Relaxed structures: Sr2RuSnO6

In Sr2RuSnO6, every Sn atom was replaced by Ti, Zr, Nb or Pb. Each began in the structure of Sr2RuSnO6, and the atoms and the lattice relaxed within its symmetry.

Sr2RuTiO6 (P4/mmm), spin-polarized, unstable to distortion according to a learned potential, relaxed in PBE (VASP):
{"group": "P4/mmm", "cell": {"a": 3.925, "c": 7.965}, "sites": [["O", "2e", 0, 0.5, 0.5], ["O", "2f", 0, 0.5, 0], ["O", "2g", 0, 0, 0.2456], ["Ru", "1b", 0, 0, 0.5], ["Sr", "2h", 0.5, 0.5, 0.2443], ["Ti", "1a", 0, 0, 0]]}

Sr2RuPbO6 (P4/mmm), spin-polarized, unstable to distortion according to a learned potential, relaxed in PBE (VASP):
{"group": "P4/mmm", "cell": {"a": 4.166, "c": 8.371}, "sites": [["O", "2e", 0, 0.5, 0.5], ["O", "2f", 0, 0.5, 0], ["O", "2g", 0, 0, 0.2708], ["Pb", "1a", 0, 0, 0], ["Ru", "1b", 0, 0, 0.5], ["Sr", "2h", 0.5, 0.5, 0.2696]]}
